Relaxed structures: Sn2GeSi2

In Sn2GeSi2, one Ge atom in 6 was replaced by P, Ga or In. All runs used one cell of 30 atoms, in which the atoms and the lattice relaxed.

Sn2GeSi2 (C2/m), relaxed in r2SCAN:
{"group": "C2/m", "cell": {"a": 7.243, "b": 4.184, "c": 17.475, "beta": 97.94}, "sites": [["Ge", "4i", 0.1209, 0, 0.3628], ["Si", "4i", 0.0747, 0, 0.2241], ["Si", "4i", 0.2285, 0.5, 0.1856], ["Sn", "4i", 0.0272, 0.5, 0.5817], ["Sn", "4i", 0.1787, 0.5, 0.0359]]}

Sn2GeSi2 (C2/m), relaxed in r2SCAN+rVV10:
{"group": "C2/m", "cell": {"a": 7.211, "b": 4.172, "c": 17.417, "beta": 97.9}, "sites": [["Ge", "4i", 0.1207, 0, 0.3628], ["Si", "4i", 0.0747, 0, 0.2241], ["Si", "4i", 0.2283, 0.5, 0.1857], ["Sn", "4i", 0.0272, 0.5, 0.5816], ["Sn", "4i", 0.1789, 0.5, 0.036]]}

Sn2GeSi2 (C2/m), relaxed in HSE06:
{"group": "C2/m", "cell": {"a": 7.241, "b": 4.182, "c": 17.453, "beta": 97.96}, "sites": [["Ge", "4i", 0.1209, 0, 0.363], ["Si", "4i", 0.0746, 0, 0.2239], ["Si", "4i", 0.2286, 0.5, 0.1861], ["Sn", "4i", 0.0272, 0.5, 0.5816], ["Sn", "4i", 0.1788, 0.5, 0.0363]]}

P substituting for Ge in Sn2GeSi2 (C2/m), 1 in 6, relaxed in r2SCAN:
30
Lattice="-6.2617 3.6166 -0.0019 0 7.2332 -0.0037 0 2.4199 -17.25" pbc="T T T"
Sn -6.25 10.865 -16.651
Sn -2.087 3.612 -16.638
Sn -4.186 7.249 -16.649
Si -4.177 7.243 -14.06
Si -6.259 10.86 -14.062
Si -2.087 3.621 -14.045
Si -6.257 6.032 -13.404
Si -2.087 6.04 -13.413
Si -4.179 9.648 -13.406
Ge -6.249 6.027 -11
Ge -2.087 6.049 -11.006
Ge -4.187 9.644 -11.002
Sn -4.154 4.819 -10.043
Sn -0.021 4.819 -10.043
Sn -2.087 8.467 -10.045
Sn -4.155 4.813 -7.201
Sn -0.019 4.813 -7.201
Sn -2.087 8.461 -7.203
P -2.087 3.618 -6.218
Ge -4.175 7.235 -6.203
Ge 0 7.235 -6.203
Si -2.087 3.618 -3.889
Si -4.175 7.235 -3.817
Si 0 7.235 -3.817
Si -0.002 2.413 -3.229
Si -2.087 6.029 -3.231
Si -4.173 9.646 -3.232
Sn -0.018 2.419 -0.638
Sn -2.087 6.011 -0.64
Sn -4.156 9.652 -0.641

P substituting for Ge in Sn2GeSi2 (C2/m), 1 in 6, relaxed in PBEsol:
30
Lattice="-6.2303 3.5974 -0.0023 -0.0001 7.1947 -0.0047 0 2.4094 -17.2256" pbc="T T T"
Sn -2.077 3.587 -16.595
Sn -4.172 7.216 -16.611
Sn -6.212 10.814 -16.613
Si -2.077 3.602 -14.007
Si -4.157 7.206 -14.026
Si -6.227 10.803 -14.029
Si -6.225 6 -13.389
Si -2.077 6.01 -13.401
Si -4.159 9.598 -13.392
Ge -6.216 5.995 -10.988
Ge -2.077 6.021 -10.998
Ge -4.168 9.592 -10.991
Sn -4.13 4.794 -10.024
Sn -0.023 4.794 -10.024
Sn -2.077 8.425 -10.026
Sn -4.131 4.787 -7.195
Sn -0.022 4.787 -7.195
Sn -2.077 8.42 -7.197
P -2.077 3.6 -6.209
Ge -4.154 7.198 -6.187
Ge 0 7.198 -6.187
Si -2.077 3.601 -3.887
Si -4.154 7.198 -3.802
Si 0 7.198 -3.802
Si -0.004 2.403 -3.242
Si -2.077 5.997 -3.245
Si -4.15 9.598 -3.247
Sn -0.026 2.409 -0.657
Sn -2.077 5.971 -0.659
Sn -4.127 9.603 -0.661

Ga substituting for Ge in Sn2GeSi2 (C2/m), 1 in 6, relaxed in r2SCAN:
30
Lattice="-6.2421 3.6042 -0.0001 0 7.2083 -0.0002 0.0001 2.4033 -17.4283" pbc="T T T"
Sn -2.081 3.617 -16.78
Sn -4.151 7.203 -16.773
Sn -0.01 7.203 -16.773
Si -2.081 3.608 -14.187
Si -4.159 7.207 -14.179
Si -0.003 7.207 -14.179
Si -0.003 2.405 -13.501
Si -2.081 6.004 -13.493
Si -4.159 9.613 -13.501
Ge -0.01 2.409 -11.105
Ge -2.081 5.996 -11.099
Ge -4.152 9.617 -11.105
Sn -4.176 4.813 -10.117
Sn -6.228 8.417 -10.117
Sn -2.081 8.396 -10.117
Sn -4.131 4.787 -7.295
Sn -0.031 4.787 -7.295
Sn -2.081 8.446 -7.296
Ge -4.161 7.208 -6.359
Ge -0.001 7.208 -6.359
Ga -2.081 3.604 -6.293
Si -2.081 3.604 -3.913
Si -4.161 7.208 -3.949
Si 0 7.208 -3.949
Si -0.002 2.404 -3.247
Si -2.081 6.003 -3.246
Si -4.159 9.613 -3.247
Sn -6.228 6.001 -0.652
Sn -2.081 6.021 -0.651
Sn -4.176 9.605 -0.652

Ga substituting for Ge in Sn2GeSi2 (C2/m), 1 in 6, relaxed in PBEsol:
30
Lattice="-6.2222 3.5898 0.0002 0 7.1796 0.0004 0 2.3922 -17.3897" pbc="T T T"
Sn -2.074 3.607 -16.732
Sn -4.133 7.17 -16.725
Sn -0.015 7.17 -16.725
Si -2.074 3.593 -14.146
Si -4.145 7.177 -14.136
Si -0.003 7.177 -14.136
Si -0.003 2.394 -13.483
Si -2.074 5.979 -13.471
Si -4.145 9.574 -13.482
Ge -0.011 2.399 -11.088
Ge -2.074 5.968 -11.078
Ge -4.137 9.579 -11.087
Sn -4.164 4.793 -10.092
Sn -6.206 8.383 -10.092
Sn -2.074 8.361 -10.093
Sn -4.114 4.765 -7.284
Sn -0.034 4.765 -7.284
Sn -2.074 8.418 -7.285
Ga -2.074 3.591 -6.262
Ge -4.147 7.18 -6.34
Ge -0.001 7.18 -6.34
Si -2.074 3.589 -3.886
Si -4.148 7.179 -3.932
Si -0.001 7.179 -3.932
Si 0 2.394 -3.25
Si -2.074 5.981 -3.248
Si -4.148 9.574 -3.249
Sn -6.202 5.973 -0.66
Sn -2.074 6.002 -0.659
Sn -4.168 9.563 -0.659

Ga substituting for Ge in Sn2GeSi2 (C2/m), 1 in 6, relaxed in HSE06:
30
Lattice="-6.2356 3.5968 0 0 7.1935 0 0.0001 2.3978 -17.4096" pbc="T T T"
Sn -2.078 3.641 -16.771
Sn -4.147 7.219 -16.767
Sn -0.01 7.219 -16.767
Si -2.078 3.594 -14.186
Si -4.155 7.185 -14.178
Si -0.002 7.185 -14.178
Si -0.003 2.39 -13.478
Si -2.078 5.982 -13.471
Si -4.154 9.584 -13.478
Ge -0.009 2.39 -11.081
Ge -2.078 5.969 -11.075
Ge -4.148 9.584 -11.081
Sn -4.172 4.79 -10.095
Sn -6.221 8.387 -10.095
Sn -2.078 8.365 -10.095
Sn -4.131 4.762 -7.281
Sn -0.026 4.762 -7.281
Sn -2.078 8.407 -7.281
Ge -4.156 7.18 -6.361
Ge -0.001 7.18 -6.361
Ga -2.079 3.583 -6.301
Si -4.157 7.197 -3.95
Si 0 7.197 -3.95
Si -2.079 3.601 -3.913
Si -0.003 2.405 -3.24
Si -2.079 5.997 -3.239
Si -4.154 9.599 -3.24
Sn -6.221 6.02 -0.651
Sn -2.079 6.041 -0.651
Sn -4.172 9.616 -0.651

In substituting for Ge in Sn2GeSi2 (C2/m), 1 in 6, relaxed in r2SCAN:
30
Lattice="-6.2738 3.6222 -0.0003 0 7.2445 -0.0001 -0.0005 2.4152 -17.5259" pbc="T T T"
Sn -2.092 3.649 -16.874
Sn -4.162 7.233 -16.857
Sn -0.022 7.234 -16.856
Si -2.092 3.629 -14.283
Si -4.177 7.241 -14.26
Si -0.006 7.241 -14.26
Si -0.009 2.419 -13.601
Si -2.092 6.026 -13.585
Si -4.174 9.664 -13.601
Ge -0.019 2.426 -11.201
Ge -2.092 6.015 -11.188
Ge -4.165 9.67 -11.201
Sn -4.212 4.844 -10.224
Sn -2.092 8.423 -10.225
Sn -6.246 8.466 -10.224
Sn -4.254 4.87 -7.405
Sn -2.091 8.372 -7.406
Sn -6.201 8.492 -7.405
Ge -4.18 7.244 -6.369
Ge -0.001 7.245 -6.369
In -2.091 3.623 -6.33
Si -4.181 7.244 -3.942
Si 0 7.244 -3.942
Si -2.091 3.622 -3.793
Si -6.27 6.036 -3.214
Si -2.091 6.038 -3.213
Si -4.186 9.658 -3.214
Sn -6.243 6.024 -0.617
Sn -2.092 6.067 -0.617
Sn -4.215 9.647 -0.618

In substituting for Ge in Sn2GeSi2 (C2/m), 1 in 6, relaxed in PBEsol:
30
Lattice="-6.2487 3.6024 0.0005 0 7.2047 0.0013 -0.0003 2.3985 -17.4999" pbc="T T T"
Sn -2.083 3.637 -16.84
Sn -4.136 7.185 -16.818
Sn -0.031 7.185 -16.818
Si -2.083 3.608 -14.255
Si -4.159 7.198 -14.228
Si -0.007 7.198 -14.228
Si -0.009 2.405 -13.592
Si -2.083 5.992 -13.568
Si -4.158 9.609 -13.591
Ge -0.021 2.411 -11.193
Ge -2.083 5.977 -11.174
Ge -4.147 9.615 -11.192
Sn -4.198 4.816 -10.206
Sn -6.218 8.418 -10.205
Sn -2.084 8.376 -10.207
Sn -4.232 4.837 -7.399
Sn -2.083 8.333 -7.401
Sn -6.181 8.439 -7.397
Ge -4.162 7.204 -6.351
Ge -0.003 7.205 -6.351
In -2.082 3.604 -6.294
Si -4.164 7.203 -3.927
Si -0.001 7.203 -3.927
Si -2.083 3.6 -3.765
Si -6.241 6.001 -3.221
Si -2.083 6.008 -3.218
Si -4.173 9.603 -3.22
Sn -6.206 5.984 -0.63
Sn -2.083 6.042 -0.628
Sn -4.209 9.587 -0.629

In substituting for Ge in Sn2GeSi2 (C2/m), 1 in 6, relaxed in r2SCAN+rVV10:
30
Lattice="-6.2459 3.6064 -0.0003 0.0002 7.2133 -0.0001 -0.0006 2.4048 -17.4779" pbc="T T T"
Sn -2.083 3.636 -16.823
Sn -4.141 7.2 -16.805
Sn -0.024 7.201 -16.805
Si -2.083 3.614 -14.241
Si -4.158 7.21 -14.217
Si -0.007 7.21 -14.216
Si -0.009 2.41 -13.564
Si -4.156 9.623 -13.564
Si -2.082 6.001 -13.545
Ge -0.02 2.416 -11.17
Ge -2.083 5.989 -11.155
Ge -4.146 9.629 -11.17
Sn -4.194 4.823 -10.193
Sn -6.217 8.429 -10.192
Sn -2.083 8.387 -10.194
Sn -4.234 4.848 -7.388
Sn -2.081 8.337 -7.389
Sn -6.173 8.455 -7.387
Ge -4.161 7.212 -6.354
Ge -0.001 7.213 -6.354
In -2.081 3.607 -6.314
Si -4.163 7.213 -3.935
Si 0 7.213 -3.935
Si -2.082 3.606 -3.783
Si -6.241 6.009 -3.208
Si -2.082 6.013 -3.207
Si -4.168 9.616 -3.208
Sn -6.212 5.997 -0.619
Sn -2.082 6.043 -0.618
Sn -4.199 9.604 -0.619
